Relaxed structures: InAs

In InAs, one In atom in 24 was replaced by Mg, Zn or Pb. All runs used one cell of 48 atoms, in which the atoms and the lattice relaxed.

InAs (P63mc), relaxed in HSEsol (VASP):
{"group": "P6_3mc", "cell": {"a": 4.261, "c": 7.003}, "sites": [["As", "2b", "1/3", "2/3", 0.6251], ["In", "2b", "1/3", "2/3", 0.9995]]}

Mg substituting for In in InAs (P63mc), 1 in 24, relaxed in r2SCAN (our DFT code):
{"group": "R3", "cell": {"a": 14.907, "c": 21.234}, "sites": [["As", "3a", 0, 0, 0.0408], ["As", "3a", 0, 0, 0.3749], ["As", "3a", 0, 0, 0.7105], ["As", "9b", 0.0002, 0.5002, 0.7085], ["As", "9b", 0.0004, 0.1663, 0.2083], ["As", "9b", 0.0006, 0.4998, 0.3756], ["As", "9b", 0.0009, 0.6668, 0.5417], ["As", "9b", 0.1641, 0.0001, 0.8747], ["As", "9b", 0.1667, 0.3342, 0.3752], ["As", "9b", 0.1667, 0.0003, 0.5413], ["In", "3a", 0, 0, 0.1654], ["In", "3a", 0, 0, 0.4997], ["In", "9b", 0.0001, 0.5007, 0.8333], ["In", "9b", 0.0002, 0.1641, 0.6661], ["In", "9b", 0.0002, 0.6674, 0.6666], ["In", "9b", 0.0003, 0.1672, 0.3332], ["In", "9b", 0.0017, 0.499, 0.5008], ["In", "9b", 0.1658, 0.3351, 0.5005], ["In", "9b", 0.1659, 0.4987, 0.665], ["Mg", "3a", 0, 0, 0.8332]]}

Mg substituting for In in InAs (P63mc), 1 in 24, relaxed in PBEsol (our DFT code):
{"group": "R3", "cell": {"a": 14.848, "c": 21.146}, "sites": [["As", "3a", 0, 0, 0.0407], ["As", "3a", 0, 0, 0.3749], ["As", "3a", 0, 0, 0.7104], ["As", "9b", 0.0002, 0.5003, 0.7085], ["As", "9b", 0.0004, 0.1663, "5/24"], ["As", "9b", 0.0007, 0.4999, 0.3757], ["As", "9b", 0.0011, 0.6668, 0.5417], ["As", "9b", 0.1642, 0.0001, 0.8748], ["As", "9b", 0.1667, 0.3343, 0.3752], ["As", "9b", 0.1668, 0.0003, 0.5412], ["In", "3a", 0, 0, 0.1653], ["In", "3a", 0, 0, 0.4997], ["In", "9b", 0.0001, 0.5008, 0.8333], ["In", "9b", 0.0002, 0.1642, 0.666], ["In", "9b", 0.0003, 0.6674, 0.6666], ["In", "9b", 0.0004, 0.1672, 0.3332], ["In", "9b", 0.0015, 0.4989, 0.5009], ["In", "9b", 0.1657, 0.335, 0.5004], ["In", "9b", 0.1657, 0.4985, 0.6651], ["Mg", "3a", 0, 0, 0.8332]]}

Mg substituting for In in InAs (P63mc), 1 in 24, relaxed in r2SCAN+rVV10 (our DFT code):
{"group": "R3", "cell": {"a": 14.839, "c": 21.15}, "sites": [["As", "3a", 0, 0, 0.0409], ["As", "3a", 0, 0, 0.3749], ["As", "3a", 0, 0, 0.7106], ["As", "9b", 0.0003, 0.5003, 0.7085], ["As", "9b", 0.0003, 0.1663, 0.2084], ["As", "9b", 0.0006, 0.4998, 0.3757], ["As", "9b", 0.0009, 0.6668, 0.5417], ["As", "9b", 0.164, 0.0001, 0.8747], ["As", "9b", 0.1667, 0.3342, 0.3752], ["As", "9b", 0.1667, 0.0002, 0.5413], ["In", "3a", 0, 0, 0.1653], ["In", "3a", 0, 0, 0.4996], ["In", "9b", 0.0001, 0.5007, 0.8332], ["In", "9b", 0.0002, 0.1641, 0.6661], ["In", "9b", 0.0002, 0.6674, 0.6666], ["In", "9b", 0.0003, 0.1672, 0.3331], ["In", "9b", 0.0017, 0.499, 0.5008], ["In", "9b", 0.1658, 0.3351, 0.5004], ["In", "9b", 0.1659, 0.4987, 0.665], ["Mg", "3a", 0, 0, 0.8331]]}

Zn substituting for In in InAs (P63mc), 1 in 24, relaxed in r2SCAN (our DFT code):
{"group": "R3", "cell": {"a": 14.869, "c": 21.186}, "sites": [["As", "3a", 0, 0, 0.0418], ["As", "3a", 0, 0, 0.3747], ["As", "3a", 0, 0, 0.7153], ["As", "9b", 0.0001, 0.1568, 0.8727], ["As", "9b", 0.0003, 0.6672, 0.875], ["As", "9b", 0.0009, 0.1674, 0.5421], ["As", "9b", 0.001, 0.5002, 0.7082], ["As", "9b", 0.166, 0.3336, 0.7082], ["As", "9b", 0.1665, 0.4988, 0.875], ["As", "9b", 0.1667, 0.3341, 0.3756], ["In", "3a", 0, 0, 0.1664], ["In", "3a", 0, 0, 0.4996], ["In", "9b", 0, 0.6671, 0.6667], ["In", "9b", 0.0001, 0.1674, 0.3332], ["In", "9b", 0.0002, 0.1633, 0.6673], ["In", "9b", 0.0041, 0.5005, 0.5001], ["In", "9b", 0.1661, 0.0002, 0.997], ["In", "9b", 0.1667, 0.3334, 0.1666], ["In", "9b", 0.1673, 0.3373, 0.5009], ["Zn", "3a", 0, 0, 0.8326]]}

Zn substituting for In in InAs (P63mc), 1 in 24, relaxed in PBEsol (our DFT code):
{"group": "R3", "cell": {"a": 14.807, "c": 21.104}, "sites": [["As", "3a", 0, 0, 0.0418], ["As", "3a", 0, 0, 0.3746], ["As", "3a", 0, 0, 0.7157], ["As", "9b", 0.0001, 0.1561, 0.8726], ["As", "9b", 0.0003, 0.6673, 0.875], ["As", "9b", 0.0009, 0.1674, 0.5421], ["As", "9b", 0.0011, 0.5003, 0.7083], ["As", "9b", 0.1659, 0.3335, 0.7082], ["As", "9b", 0.1665, 0.4987, 0.875], ["As", "9b", 0.1667, 0.3342, 0.3757], ["In", "3a", 0, 0, 0.1664], ["In", "3a", 0, 0, 0.4995], ["In", "9b", 0, 0.6672, 0.6667], ["In", "9b", 0.0001, 0.1674, 0.3332], ["In", "9b", 0.0002, 0.1631, 0.6673], ["In", "9b", 0.0042, 0.5005, 0.5001], ["In", "9b", 0.1661, 0.0002, 0.9969], ["In", "9b", 0.1667, 0.8333, 0.1666], ["In", "9b", 0.1673, 0.3373, 0.5009], ["Zn", "3a", 0, 0, 0.8326]]}

Zn substituting for In in InAs (P63mc), 1 in 24, relaxed in r2SCAN+rVV10 (our DFT code):
{"group": "R3", "cell": {"a": 14.8, "c": 21.101}, "sites": [["As", "3a", 0, 0, 0.0419], ["As", "3a", 0, 0, 0.3747], ["As", "3a", 0, 0, 0.7155], ["As", "9b", 0.0001, 0.1565, 0.8727], ["As", "9b", 0.0003, 0.6672, 0.8751], ["As", "9b", 0.0009, 0.1674, 0.5421], ["As", "9b", 0.0011, 0.5002, 0.7083], ["As", "9b", 0.1659, 0.3336, 0.7082], ["As", "9b", 0.1665, 0.4987, 0.875], ["As", "9b", 0.1667, 0.3341, 0.3757], ["In", "3a", 0, 0, 0.1664], ["In", "3a", 0, 0, 0.4995], ["In", "9b", 0, 0.6672, 0.6667], ["In", "9b", 0.0001, 0.1674, 0.3332], ["In", "9b", 0.0002, 0.1632, 0.6673], ["In", "9b", 0.0041, 0.5005, 0.5001], ["In", "9b", 0.1661, 0.0002, 0.9969], ["In", "9b", 0.1667, 0.3334, 0.1666], ["In", "9b", 0.1673, 0.3373, 0.5009], ["Zn", "3a", 0, 0, 0.8325]]}

Zn substituting for In in InAs (P63mc), 1 in 24, relaxed in HSE06 (VASP):
{"group": "R3", "cell": {"a": 14.865, "c": 21.143}, "sites": [["As", "3a", 0, 0, 0.0417], ["As", "3a", 0, 0, 0.3747], ["As", "3a", 0, 0, 0.7146], ["As", "9b", 0.0001, 0.1579, 0.8729], ["As", "9b", 0.0002, 0.6673, 0.875], ["As", "9b", 0.0008, 0.1673, 0.542], ["As", "9b", 0.0009, 0.5002, 0.7083], ["As", "9b", 0.166, 0.3335, 0.7083], ["As", "9b", 0.1666, 0.4991, 0.875], ["As", "9b", 0.1667, 0.3341, 0.3755], ["In", "3a", 0, 0, 0.1663], ["In", "3a", 0, 0, 0.4996], ["In", "9b", 0.0001, 0.6671, 0.6667], ["In", "9b", 0.0001, 0.1674, 0.3332], ["In", "9b", 0.0002, 0.1635, 0.6672], ["In", "9b", 0.0037, 0.5003, 0.5002], ["In", "9b", 0.1663, 0.0002, 0.9972], ["In", "9b", 0.1667, 0.8332, 0.1667], ["In", "9b", 0.1672, 0.337, 0.5008], ["Zn", "3a", 0, 0, 0.8327]]}

Pb substituting for In in InAs (P63mc), 1 in 24, spin-polarized, relaxed in r2SCAN (our DFT code) (doubtful: the k-mesh, or the interpolation on it, may be too coarse):
{"group": "R3", "cell": {"a": 14.998, "c": 21.284}, "sites": [["As", "3a", 0, 0, 0.0368], ["As", "3a", 0, 0, 0.3741], ["As", "3a", 0, 0, 0.7084], ["As", "9b", 0, 0.6669, 0.8751], ["As", "9b", 0.0004, 0.5007, 0.7087], ["As", "9b", 0.0004, 0.5003, 0.3745], ["As", "9b", 0.0009, 0.1664, 0.5415], ["As", "9b", 0.1585, 0.4916, 0.8767], ["As", "9b", 0.1668, 0.0009, 0.8746], ["As", "9b", 0.1668, 0.8327, 0.3751], ["In", "3a", 0, 0, 0.4994], ["In", "3a", 0, 0, 0.8334], ["In", "9b", 0.0001, 0.6665, 0], ["In", "9b", 0.0001, 0.1678, 0.3349], ["In", "9b", 0.0001, 0.5002, 0.1665], ["In", "9b", 0.0029, 0.5022, 0.4991], ["In", "9b", 0.1649, 0.4982, 0.666], ["In", "9b", 0.1662, 0, 0.6665], ["In", "9b", 0.1673, 0.8312, 0.1666], ["Pb", "3a", 0, 0, 0.1677]]}

Pb substituting for In in InAs (P63mc), 1 in 24, spin-polarized, relaxed in PBEsol (our DFT code) (doubtful: the k-mesh, or the interpolation on it, may be too coarse):
{"group": "R3", "cell": {"a": 14.943, "c": 21.18}, "sites": [["As", "3a", 0, 0, 0.041], ["As", "3a", 0, 0, 0.375], ["As", "3a", 0, 0, 0.7035], ["As", "9b", 0.0003, 0.6667, 0.2084], ["As", "9b", 0.0003, 0.5007, 0.3752], ["As", "9b", 0.0004, 0.5004, 0.0411], ["As", "9b", 0.0008, 0.1665, 0.2081], ["As", "9b", 0.159, 0.492, 0.5433], ["As", "9b", 0.1669, 0.0008, 0.5412], ["As", "9b", 0.1669, 0.8328, 0.0417], ["In", "3a", 0, 0, 0.1663], ["In", "3a", 0, 0, 0.5001], ["In", "9b", 0.0001, 0.6665, 0.6667], ["In", "9b", 0.0001, 0.1677, 0.0016], ["In", "9b", 0.0002, 0.5002, 0.8332], ["In", "9b", 0.0028, 0.5022, 0.1658], ["In", "9b", 0.1648, 0.4981, 0.3327], ["In", "9b", 0.1662, 0, 0.3332], ["In", "9b", 0.1671, 0.8312, 0.8333], ["Pb", "3a", 0, 0, 0.8342]]}

Pb substituting for In in InAs (P63mc), 1 in 24, spin-polarized, relaxed in r2SCAN+rVV10 (our DFT code) (doubtful: the k-mesh, or the interpolation on it, may be too coarse):
{"group": "R3", "cell": {"a": 14.928, "c": 21.196}, "sites": [["As", "3a", 0, 0, 0.0408], ["As", "3a", 0, 0, 0.3751], ["As", "3a", 0, 0, 0.7035], ["As", "9b", 0, 0.6669, 0.5418], ["As", "9b", 0.0004, 0.5003, 0.0412], ["As", "9b", 0.0004, 0.5007, 0.3754], ["As", "9b", 0.0009, 0.1664, 0.2082], ["As", "9b", 0.1585, 0.4916, 0.5434], ["As", "9b", 0.1668, 0.0008, 0.5413], ["As", "9b", 0.1669, 0.8327, 0.0418], ["In", "3a", 0, 0, 0.166], ["In", "3a", 0, 0, 0.5001], ["In", "9b", 0, 0.1685, 0.666], ["In", "9b", 0.0001, 0.1678, 0.0016], ["In", "9b", 0.0001, 0.6665, 0.6666], ["In", "9b", 0.0001, 0.5002, 0.8331], ["In", "9b", 0.0029, 0.5022, 0.1657], ["In", "9b", 0.1662, 0, 0.3331], ["In", "9b", 0.1672, 0.8312, 0.8332], ["Pb", "3a", 0, 0, 0.8343]]}

Pb substituting for In in InAs (P63mc), 1 in 24, spin-polarized, relaxed in LDA (CP2K) (doubtful: the k-mesh, or the interpolation on it, may be too coarse):
{"group": "R3", "cell": {"a": 14.832, "c": 21.038}, "sites": [["As", "3a", 0, 0, 0.0383], ["As", "3a", 0, 0, 0.3746], ["As", "3a", 0, 0, 0.7083], ["As", "9b", 0.0001, 0.5005, 0.7083], ["As", "9b", 0.0004, 0.1666, 0.5415], ["As", "9b", 0.0004, 0.667, 0.5418], ["As", "9b", 0.0005, 0.5004, 0.3746], ["As", "9b", 0.1609, 0.4941, 0.876], ["As", "9b", 0.1668, 0.0005, 0.8747], ["As", "9b", 0.1669, 0.833, 0.375], ["In", "3a", 0, 0, 0.4999], ["In", "3a", 0, 0, 0.8334], ["In", "9b", 0.0001, 0.4999, 0.1665], ["In", "9b", 0.0002, 0.1673, 0.3346], ["In", "9b", 0.0003, 0.6669, 0.3334], ["In", "9b", 0.0023, 0.5022, 0.4993], ["In", "9b", 0.165, 0.4983, 0.6663], ["In", "9b", 0.1663, 0.0001, 0.6665], ["In", "9b", 0.1667, 0.8313, 0.1664], ["Pb", "3a", 0, 0, 0.1675]]}
